Relaxed structures: Cd3S2Se

In Cd3S2Se at 3 GPa, every Cd atom was replaced by Mg, Cu or Hg. Each began in the structure of Cd3S2Se, and the atoms and the lattice relaxed at 3 GPa within its symmetry.

Cd3S2Se (P3m1), at 3 GPa, relaxed in vdW-DF (SIESTA):
{"group": "P3m1", "cell": {"a": 4.226, "c": 10.385}, "sites": [["Cd", "1a", 0, 0, 0.01], ["Cd", "1b", "1/3", "2/3", 0.3333], ["Cd", "1c", "2/3", "1/3", 0.6558], ["S", "1b", "1/3", "2/3", 0.0871], ["S", "1c", "2/3", "1/3", 0.4106], ["Se", "1a", 0, 0, 0.7532]]}

Mg3S2Se (P3m1), at 3 GPa, relaxed in vdW-DF (SIESTA):
{"group": "P3m1", "cell": {"a": 4.083, "c": 10.005}, "sites": [["Mg", "1a", 0, 0, 0.0097], ["Mg", "1b", "1/3", "2/3", 0.333], ["Mg", "1c", "2/3", "1/3", 0.6569], ["S", "1b", "1/3", "2/3", 0.0873], ["S", "1c", "2/3", "1/3", 0.4109], ["Se", "1a", 0, 0, 0.7521]]}

Cu3S2Se (P3m1), at 3 GPa, relaxed in PBEsol (VASP):
{"group": "P3m1", "cell": {"a": 3.643, "c": 8.992}, "sites": [["Cu", "1a", 0, 0, 0.0171], ["Cu", "1b", "1/3", "2/3", 0.3326], ["Cu", "1c", "2/3", "1/3", 0.649], ["S", "1b", "1/3", "2/3", 0.0858], ["S", "1c", "2/3", "1/3", 0.4079], ["Se", "1a", 0, 0, 0.7576]]}

Cu3S2Se (P3m1), at 3 GPa, relaxed in vdW-DF (SIESTA):
{"group": "P3m1", "cell": {"a": 3.78, "c": 9.403}, "sites": [["Cu", "1a", 0, 0, 0.0171], ["Cu", "1b", "1/3", "2/3", 0.332], ["Cu", "1c", "2/3", "1/3", 0.6476], ["S", "1b", "1/3", "2/3", 0.0868], ["S", "1c", "2/3", "1/3", 0.4087], ["Se", "1a", 0, 0, 0.7578]]}

Hg3S2Se (P3m1), at 3 GPa, relaxed in vdW-DF (SIESTA):
{"group": "P3m1", "cell": {"a": 4.251, "c": 10.431}, "sites": [["Hg", "1a", 0, 0, 0.0105], ["Hg", "1b", "1/3", "2/3", 0.3333], ["Hg", "1c", "2/3", "1/3", 0.6555], ["S", "1b", "1/3", "2/3", 0.0866], ["S", "1c", "2/3", "1/3", 0.4107], ["Se", "1a", 0, 0, 0.7534]]}
